Relaxed structures: InGa3N4

One point defect at a time was put into InGa3N4: N vacancy (site 2 of 2); Ga vacancy; In vacancy. The perfect cell has 32 atoms. Its lattice was held, and the atoms relaxed.

InGa3N4 (P63mc), relaxed in PBE (VASP):
{"group": "P6_3mc", "cell": {"a": 6.619, "c": 5.379}, "sites": [["Ga", "6c", 0.1631, 0.3262, 0.0008], ["In", "2b", "1/3", "2/3", 0.5013], ["N", "2b", "1/3", "2/3", 0.0944], ["N", "6c", 0.1568, 0.3137, 0.6339]]}

A neutral N vacancy (site 2 of 2) in InGa3N4 (P63mc), 32-atom cell, spin-polarized, relaxed in PBE (VASP):
{"group": "P3m1", "cell": {"a": 6.619, "c": 10.758}, "sites": [["Ga", "3d", 0.0065, 0.5033, 0.4995], ["Ga", "3d", 0.0067, 0.5034, 0.9969], ["Ga", "3d", 0.1685, 0.337, 0.7516], ["Ga", "3d", 0.1738, 0.3476, 0.2462], ["In", "1a", 0, 0, 0.0268], ["In", "1a", 0, 0, 0.4988], ["In", "1c", "2/3", "1/3", 0.2495], ["In", "1c", "2/3", "1/3", 0.7482], ["N", "1a", 0, 0, 0.7004], ["N", "1c", "2/3", "1/3", 0.4527], ["N", "1c", "2/3", "1/3", 0.9515], ["N", "3d", 0.0175, 0.5088, 0.1809], ["N", "3d", 0.0211, 0.5106, 0.6831], ["N", "3d", 0.173, 0.3461, 0.9353], ["N", "3d", 0.1763, 0.3526, 0.4296]]}

A neutral Ga vacancy in InGa3N4 (P63mc), 32-atom cell, spin-polarized, relaxed in PBE (VASP):
31
Lattice="6.6189 0 0 -3.3094 5.7321 0 0 0 10.7585" pbc="T T T"
In 3.309 1.941 0.035
N -1.603 4.899 1.892
N 1.603 4.899 1.892
N 0 1.775 1.959
N 3.309 1.626 2.151
Ga 1.583 0.896 2.695
Ga 5.036 0.896 2.695
In 0 3.774 2.699
N 1.541 0.898 4.66
N 5.078 0.898 4.66
N 0 3.824 4.879
N 3.309 3.948 4.946
In 3.309 1.887 5.318
Ga 0 1.871 5.389
Ga -1.655 4.82 5.393
Ga 1.655 4.82 5.393
N 0 1.805 7.342
N -1.741 4.854 7.366
N 1.741 4.854 7.366
N 3.309 1.928 7.532
Ga 1.626 0.962 8.062
Ga 4.993 0.962 8.062
In 0 3.82 8.06
Ga 3.309 3.874 8.052
N 1.566 0.927 10.016
N 5.053 0.927 10.016
N 3.309 3.949 10.035
N 0 3.814 10.221
Ga 0 1.872 10.735
Ga -1.676 4.817 10.722
Ga 1.676 4.817 10.722

A neutral In vacancy in InGa3N4 (P63mc), 32-atom cell, spin-polarized, relaxed in PBE (VASP):
{"group": "P3m1", "cell": {"a": 6.619, "c": 10.758}, "sites": [["Ga", "3d", 0.0012, 0.5006, 0.5007], ["Ga", "3d", 0.0067, 0.5033, 0.9993], ["Ga", "3d", 0.1698, 0.3397, 0.2504], ["Ga", "3d", 0.172, 0.344, 0.7474], ["In", "1a", 0, 0, 0.9993], ["In", "1c", "2/3", "1/3", 0.2486], ["In", "1c", "2/3", "1/3", 0.75], ["N", "1a", 0, 0, 0.2027], ["N", "1a", 0, 0, 0.7208], ["N", "1c", "2/3", "1/3", 0.4523], ["N", "1c", "2/3", "1/3", 0.9522], ["N", "3d", 0.0182, 0.5091, 0.6831], ["N", "3d", 0.0195, 0.5098, 0.1816], ["N", "3d", 0.1767, 0.3533, 0.9318], ["N", "3d", 0.1875, 0.375, 0.4305]]}
